Computed properties of Ba2Pt3 (Cmce)

The starting structure is a calculated one from the Open Quantum Materials Database.

How was it computed?
Our DFT code relaxed the cell in r2SCAN, with our DFT code's soft PAW datasets, plane waves to 500 eV, Gaussian smearing of 0.1 eV. A copy was also relaxed with PBEsol (our DFT code) and the machine-learned potential PET-OMAD-S.

Computing times, on virtual CPUs of a shared AMD EPYC server
Method | k-points | One run
r2SCAN (our DFT code) | 7×7×4 | 1.9 min on 1 CPU
r2SCAN (VASP) | 7×7×4 | not given
PBEsol (our DFT code) | 7×7×4 | 61 s on 1 CPU
r2SCAN+D3(BJ) (our DFT code) | 7×7×4 | 84 s on 1 CPU
HSE06 (our DFT code) | 7×7×4 | 59 s on 8 CPUs
PET-OMAD-S | n/a | under 1 s on 1 CPU
One run is the wall time to compute the 10-atom cell from scratch, at fixed geometry with those k-points, plus any analysis of its bands, orbitals and charges, which differs between methods.

The density of states is a broadened average over interpolated bands, and can be 20% or more from the value at the Fermi level itself.

What does the calculation predict?
Property | r2SCAN | PBEsol | PET-OMAD-S
Formation energy (eV/atom) | −0.903 | −0.768 | −0.731
Volume per atom (Å³) | 25.23 | 24.33 | 24.51
Bulk modulus (GPa) | n/a | 81 | 78
Density of states at E_F (states/eV per atom) | 0.30 | 0.32 | n/a
Shear modulus (GPa) | n/a | 27 | 28
Debye temperature from elasticity (K) | n/a | 175 | 179
Highest phonon at Γ (cm⁻¹) | n/a | 183 | 183

It has no band gap in r2SCAN. It has none in HSE06 either.

What is known of its stability?
At 0 K, PBEsol finds no imaginary vibration at the zone centre.

Where are the atoms?
The crystal is orthorhombic (Cmce). Its primitive cell in POSCAR format:
Ba2Pt3
1.0
2.7781 -5.3095 0
2.7781 5.3095 0
0 0 8.553
Ba Pt
4 6
Direct
0.8443 0.1557 0.4089
0.1557 0.8443 0.5911
0.6557 0.3443 0.9089
0.3443 0.6557 0.0911
0 0 0
0.5 0.5 0.5
0.8373 0.6627 0.25
0.1627 0.3373 0.75
0.6627 0.8373 0.75
0.3373 0.1627 0.25